Crystal record: Mn7Ir (I4/mmm)

This crystal was derived from V7Ir (I4/mmm) by replacing V by Cr, then replacing Cr by Mn.

The geometry is from r2SCAN (our DFT code, 500 eV cutoff) under symmetry constraints. Single-point runs followed with AM05 (VASP). Values from the machine-learned potential SevenNet-0 follow a separate relaxation.

Computing times, on virtual CPUs of a shared Intel Xeon server
Method | k-points | One run
r2SCAN (our DFT code) | 9×9×9 | 1.9 min on 2 CPUs
AM05 (VASP) | 9×9×9 | not given
SevenNet-0 | n/a | under 1 s on 1 CPU
PBEsol+DMFT (w2dynamics) | 10×10×10 | not given
One run is the wall time to compute the 8-atom cell from scratch, at fixed geometry with those k-points, plus any analysis of its bands, orbitals and charges, which differs between methods. DMFT's k-points and times are for primitive cells, which can have fewer atoms, and one run covers its bands and all the iterations of its loop.

The cell's proportions changed by 36% as it relaxed. r2SCAN tends to overstate a metal's moments. The formation energy's elemental references include antiferromagnetic fcc Mn. The density of states is a broadened average over interpolated bands, and can be 20% or more from the value at the Fermi level itself. Bulk Mn7Ir was computed with parallel spins. At its relaxed geometry under PBEsol, one antiparallel start ends about 35 meV per magnetic atom higher, and no other order was tried. That test may not hold for r2SCAN, which finds much larger moments.

Property | Method and value
Formation energy (eV/atom) | SevenNet-0 gives −0.049
Spin moment per atom (μB) | AM05 gives 2.53
Volume per atom (Å³) | SevenNet-0 gives 10.96
Bulk modulus (GPa) | SevenNet-0 gives 436
Density of states at E_F (states/eV per atom) | AM05 gives 2.25

Dynamical mean-field theory (PBEsol+DMFT in w2dynamics; U = 6 eV and J = 0.76 eV on Mn d) describes the paramagnet at 600 K. Such results depend on U and J. The paramagnet is a bad metal, in which d electrons of Mn scatter too strongly to form quasiparticles, so it has no mass enhancement. It has unscreened d moments of up to 3.5 μB.

At 0 K, r2SCAN finds no imaginary vibration at the zone centre, though SevenNet-0 finds it unstable, with imaginary vibration in a supercell of 32 atoms (down to 25i cm⁻¹).

{"space_group": "I4/mmm (No. 139)", "abc_angstrom": [3.962, 3.962, 14.592], "angles": [90, 90, 90], "sites": [["Mn", "2a", 0, 0, 0], ["Mn", "4e", 0, 0, 0.2479], ["Mn", "8g", 0, 0.5, 0.1238], ["Ir", "2b", 0, 0, 0.5]]}